Crystal record: Ge2VSbTe5 (P3m1)

The starting structure is that of Ge2Sb2Te5 (P-3m1), with 1/2 of the Sb replaced by V in one ordered arrangement.

Method
We optimised the atoms and lattice with plane-wave rVV10 in the DFT code, keeping the symmetry.

Computing times, on virtual CPUs of a shared Intel Xeon (Granite Rapids) server
Method | k-points | One run
rVV10 | 9×9×2 | 1.9 min on 4 CPUs
r2SCAN | 9×9×2 | 6.8 min on 1 CPU
HSEsol | 5×5×1 | 15 min on 2 CPUs
One run is the wall time to compute the 9-atom cell from scratch, at fixed geometry with those k-points, plus any analysis of its bands, orbitals and charges, which differs between methods.

The density of states is a broadened average over interpolated bands, and can be 20% or more from the value at the Fermi level itself. Bulk Ge2VSbTe5 was computed with parallel spins. At its relaxed geometry under rVV10, the lower of two antiparallel starts ends within 15 meV per magnetic atom, so the true order is left open. The geometry comes from the rVV10 functional, which tends to make lattice constants too large, by up to about 3%.

Properties
Property | rVV10
Formation energy (eV/atom) | −0.103
Spin moment per atom (μB) | 0.23
Volume per atom (Å³) | 29.21
Density of states at E_F (states/eV per atom) | 0.50

It has no band gap in rVV10, and the states at the Fermi level are mainly V d.

Structure
The crystal is trigonal (P3m1). Its primitive cell in extended XYZ format, in Å:
9
Lattice="4.2289 0 0 -2.1144 3.6623 0 0 0 16.974" pbc="T T T"
V 0 0 11.524
Ge 0 2.442 15.126
Ge 2.114 1.221 1.784
Sb 0 0 5.687
Te 0 0 16.736
Te 2.114 1.221 13.083
Te 0 2.442 3.377
Te 0 2.442 10.138
Te 2.114 1.221 7.416